Relaxed structures: TaW2Mo8

Films of TaW2Mo8 with (001) faces were cut to different thicknesses. Each has the bulk's composition, and bare surfaces. Indices refer to the conventional cell of the ordered crystal (C2/m). The in-plane lattice was held at the bulk's, and all atoms relaxed.

The (001) surface of TaW2Mo8 (C2/m), 5.9 Å film, relaxed in r2SCAN:
11
Lattice="6.898 0.0008 0 -1.4533 4.2345 0 0 0 18.4139" pbc="T T F"
Mo 2.818 0.967 6.673
W 5.466 1.876 7.318
Mo 1.188 2.774 7.679
Mo 3.678 3.629 8.111
Mo 0.708 0.243 8.588
Ta 3.257 1.118 9.207
Mo 5.806 1.993 9.826
Mo 1.383 2.841 10.303
Mo 3.873 3.696 10.735
W 1.048 0.36 11.096
Mo 3.696 1.269 11.741

The (001) surface of TaW2Mo8 (C2/m), 5.9 Å film, relaxed in PBEsol:
11
Lattice="6.8535 0 0 -1.4445 4.2086 0 0 0 18.4139" pbc="T T F"
Mo 2.815 0.966 6.69
W 5.433 1.865 7.321
Mo 1.181 2.758 7.684
Mo 3.653 3.606 8.108
Mo 0.704 0.242 8.584
Ta 3.236 1.111 9.207
Mo 5.767 1.979 9.83
Mo 1.374 2.824 10.306
Mo 3.846 3.672 10.73
W 1.039 0.357 11.093
Mo 3.657 1.255 11.724

The (001) surface of TaW2Mo8 (C2/m), 11.9 Å film, relaxed in r2SCAN:
22
Lattice="6.898 0.0008 0 -1.4533 4.2345 0 0 0 24.352" pbc="T T F"
Mo 2.882 0.989 6.684
W 5.418 1.859 7.223
Mo 1.13 2.754 7.646
Mo 3.658 3.622 8.102
Mo 0.684 0.235 8.557
Ta 3.234 1.11 9.186
Mo 5.799 1.99 9.711
Mo 1.411 2.851 10.271
Mo 3.966 3.728 10.811
W 1.068 0.367 11.347
Mo 3.62 1.242 11.907
Mo 6.151 2.111 12.445
W 1.805 2.986 13.005
Mo 4.352 3.86 13.541
Mo 1.462 0.502 14.081
Mo 3.972 1.363 14.641
Ta -0.361 2.243 15.166
Mo 2.189 3.118 15.795
Mo 4.659 3.966 16.25
Mo 1.744 0.598 16.706
W 4.353 1.494 17.129
Mo -0.009 2.364 17.668

The (001) surface of TaW2Mo8 (C2/m), 11.9 Å film, relaxed in PBEsol:
22
Lattice="6.8535 0 0 -1.4445 4.2086 0 0 0 24.352" pbc="T T F"
Mo 2.874 0.986 6.719
W 5.38 1.846 7.245
Mo 1.122 2.737 7.667
Mo 3.631 3.598 8.124
Mo 0.685 0.235 8.576
Ta 3.216 1.104 9.215
Mo 5.763 1.978 9.73
Mo 1.402 2.833 10.284
Mo 3.941 3.705 10.821
W 1.059 0.363 11.349
Mo 3.597 1.234 11.91
Mo 6.111 2.097 12.442
W 1.796 2.968 13.003
Mo 4.322 3.835 13.531
Mo 1.452 0.498 14.068
Mo 3.945 1.354 14.622
Ta -0.362 2.228 15.137
Mo 2.169 3.097 15.776
Mo 4.632 3.942 16.228
Mo 1.732 0.594 16.685
W 4.328 1.485 17.107
Mo -0.02 2.345 17.633

The (001) surface of TaW2Mo8 (C2/m), 17.8 Å film, relaxed in r2SCAN:
33
Lattice="6.898 0.0008 0 -1.4533 4.2345 0 0 0 30.2901" pbc="T T F"
Mo 2.88 0.989 6.671
W 5.414 1.858 7.212
Mo 1.124 2.752 7.623
Mo 3.65 3.62 8.082
Mo 0.681 0.234 8.521
Ta 3.229 1.108 9.169
Mo 5.795 1.989 9.697
Mo 1.402 2.848 10.257
Mo 3.963 3.727 10.794
W 1.062 0.365 11.333
Mo 3.613 1.24 11.895
Mo 6.143 2.109 12.428
W 1.784 2.979 12.978
Mo 4.342 3.857 13.515
Mo 1.451 0.498 14.059
Mo 3.952 1.356 14.599
Ta -0.384 2.235 15.145
Mo 2.178 3.114 15.691
Mo 4.68 3.973 16.232
Mo 1.788 0.614 16.775
W 4.346 1.492 17.312
Mo -0.013 2.362 17.862
Mo 2.517 3.23 18.396
W 5.068 4.106 18.957
Mo 2.167 0.744 19.496
Mo 4.728 1.623 20.033
Mo 0.335 2.482 20.593
Ta 2.902 3.363 21.121
Mo 0.005 0.002 21.769
Mo 2.48 0.851 22.208
Mo 5.006 1.718 22.668
W 0.717 2.613 23.079
Mo 3.25 3.482 23.62

The (001) surface of TaW2Mo8 (C2/m), 17.8 Å film, relaxed in PBEsol:
33
Lattice="6.8535 0 0 -1.4445 4.2086 0 0 0 30.2901" pbc="T T F"
Mo 2.878 0.988 6.724
W 5.38 1.846 7.255
Mo 1.12 2.737 7.663
Mo 3.627 3.597 8.124
Mo 0.685 0.235 8.56
Ta 3.214 1.103 9.217
Mo 5.762 1.978 9.735
Mo 1.396 2.831 10.289
Mo 3.941 3.705 10.824
W 1.055 0.362 11.355
Mo 3.593 1.233 11.916
Mo 6.104 2.095 12.445
W 1.775 2.961 12.992
Mo 4.313 3.832 13.523
Mo 1.44 0.494 14.066
Mo 3.928 1.348 14.602
Ta -0.382 2.221 15.145
Mo 2.162 3.094 15.688
Mo 4.65 3.948 16.224
Mo 1.777 0.61 16.767
W 4.316 1.481 17.298
Mo -0.014 2.347 17.845
Mo 2.497 3.209 18.374
W 5.036 4.08 18.935
Mo 2.149 0.737 19.466
Mo 4.694 1.611 20.001
Mo 0.328 2.465 20.555
Ta 2.877 3.339 21.073
Mo 5.405 4.207 21.73
Mo 2.463 0.845 22.166
Mo 4.97 1.706 22.627
W 0.711 2.596 23.035
Mo 3.212 3.455 23.566
